Relaxed structures: SbP

Hydrostatic pressure was applied to SbP. The atoms and the lattice relaxed at each pressure.

SbP (C2/m), unstable to distortion according to a learned potential, relaxed in r2SCAN (VASP):
{"group": "C2/m", "cell": {"a": 11.83, "b": 3.201, "c": 6.14, "beta": 107.06}, "sites": [["P", "4i", 0.2337, 0, 0.3712], ["Sb", "4i", 0.0062, 0, 0.2584]]}

SbP (C2/m), unstable to distortion according to a learned potential, relaxed in PBEsol (VASP):
{"group": "C2/m", "cell": {"a": 11.35, "b": 3.164, "c": 6.074, "beta": 105.85}, "sites": [["P", "4i", 0.238, 0, 0.3692], ["Sb", "4i", 0.0017, 0, 0.254]]}

SbP (C2/m), at 0.5 GPa, relaxed in r2SCAN (VASP):
{"group": "C2/m", "cell": {"a": 11.73, "b": 3.191, "c": 6.109, "beta": 107.1}, "sites": [["P", "4i", 0.234, 0, 0.3704], ["Sb", "4i", 0.0047, 0, 0.2565]]}

SbP (C2/m), at 0.5 GPa, relaxed in PBEsol (VASP):
{"group": "C2/m", "cell": {"a": 11.256, "b": 3.154, "c": 6.049, "beta": 106.09}, "sites": [["P", "4i", 0.2378, 0, 0.3684], ["Sb", "4i", 0.0005, 0, 0.7476]]}

SbP (C2/m), at 1 GPa, relaxed in r2SCAN (VASP):
{"group": "C2/m", "cell": {"a": 11.638, "b": 3.182, "c": 6.082, "beta": 107.11}, "sites": [["P", "4i", 0.2342, 0, 0.3698], ["Sb", "4i", 0.0034, 0, 0.255]]}

SbP (C2/m), at 1 GPa, relaxed in PBEsol (VASP):
{"group": "C2/m", "cell": {"a": 11.169, "b": 3.145, "c": 6.027, "beta": 106.37}, "sites": [["P", "4i", 0.2375, 0, 0.3677], ["Sb", "4i", 0.0028, 0, 0.7492]]}

SbP (C2/m), at 2 GPa, relaxed in r2SCAN (VASP):
{"group": "C2/m", "cell": {"a": 11.477, "b": 3.164, "c": 6.036, "beta": 107.23}, "sites": [["P", "4i", 0.2343, 0, 0.3686], ["Sb", "4i", 0.0006, 0, 0.2526]]}

SbP (C2/m), at 2 GPa, relaxed in PBEsol (VASP):
{"group": "C2/m", "cell": {"a": 11.002, "b": 3.127, "c": 5.991, "beta": 107.07}, "sites": [["P", "4i", 0.2366, 0, 0.3664], ["Sb", "4i", 0.008, 0, 0.7525]]}
